Crystal record: HfTiAu8Zn6 (Cmmm)

HfTiAu8Zn6 was built from TiAu4Zn3 (P4/mmm) by rearranging the Ti and Zn atoms into a pattern of space group Cmmm, then replacing 50% of the Ti by Hf in an ordered pattern.

Structure relaxed by r2SCAN in the program VASP. Relaxed separately: PBEsol (VASP) and the machine-learned potential MACE-MPA-0.

Computing times, on virtual CPUs of a shared Intel Xeon server
Method | k-points | One run
r2SCAN (VASP) | 6×5×5 | not given
PBEsol (VASP) | 6×5×5 | not given
SCAN (VASP) | 6×5×5 | not given
MACE-MPA-0 | n/a | under 1 s on 1 CPU
PBEsol+DMFT (w2dynamics) | 6×6×6 | 8.6 min on 16 CPUs
One run is the wall time to compute the 16-atom cell from scratch, at fixed geometry with those k-points, plus any analysis of its bands, orbitals and charges, which differs between methods. DMFT's k-points and times are for primitive cells, which can have fewer atoms, and one run covers its bands and all the iterations of its loop.

Optical values are for the mean permittivity over polarisations, from direct transitions, broadened by 0.1 eV or more, and lack excitons, local fields and phonons. They have a k-mesh of their own (8×8×8), which can leave them a few per cent off. Free electrons have Gaussian fillings of 0.2 eV here, and an assumed damping of 0.1 eV. In tests on known metals, the reflectance of orange or red light was typically 5 points off, but up to 30 in coloured ones such as copper and gold. In tests on known crystals, the index and extinction at 193 nm were typically 0.1 off, and at times 0.6. The density of states is a broadened average over interpolated bands, and can be 20% or more from the value at the Fermi level itself.

The crystal is orthorhombic (Cmmm). Its primitive cell in extended XYZ format, in Å:
16
Lattice="4.1027 4.1027 0 4.798 -4.798 0 2.399 -2.399 -6.6176" pbc="T T T"
Hf 0 0 0
Ti 2.051 2.051 0
Zn 2.399 -2.399 0
Zn 4.45 -0.348 0
Zn 2.399 -2.399 -3.474
Zn 4.45 -0.348 -3.528
Zn 4.798 -4.798 -3.143
Zn 6.849 -2.747 -3.09
Au 8.974 -2.833 -4.927
Au 6.936 -4.872 -4.927
Au 6.763 -0.622 -4.927
Au 4.724 -2.66 -4.927
Au 4.364 1.777 -1.69
Au 2.325 -0.261 -1.69
Au 6.575 -0.434 -1.69
Au 4.537 -2.473 -1.69

Property | r2SCAN | PBEsol | MACE-MPA-0
Formation energy (eV/atom) | −0.283 | −0.287 | −0.274
Volume per atom (Å³) | 16.28 | 15.91 | 16.75
Reflectance at 589 nm (%) | 67.1 | 65.9 | n/a
Refractive index at 589 nm | 2.10 | 2.06 | n/a
Extinction coefficient at 193 nm | 1.66 | 1.67 | n/a
Bulk modulus (GPa) | n/a | n/a | 107
Density of states within 0.4 eV of E_F (states/eV per atom) | 0.43 | 0.45 | n/a

It has no band gap in r2SCAN. Dynamical mean-field theory (PBEsol+DMFT in w2dynamics; U = 3.7 eV and J = 0.57 eV on Ti d) describes the paramagnet at 600 K. Such results depend on U and J. The paramagnet is a Fermi liquid. It has a mass enhancement of 1.1 and no large unscreened d moment.

At 0 K, MACE-MPA-0 finds a vibration that is very soft or unstable.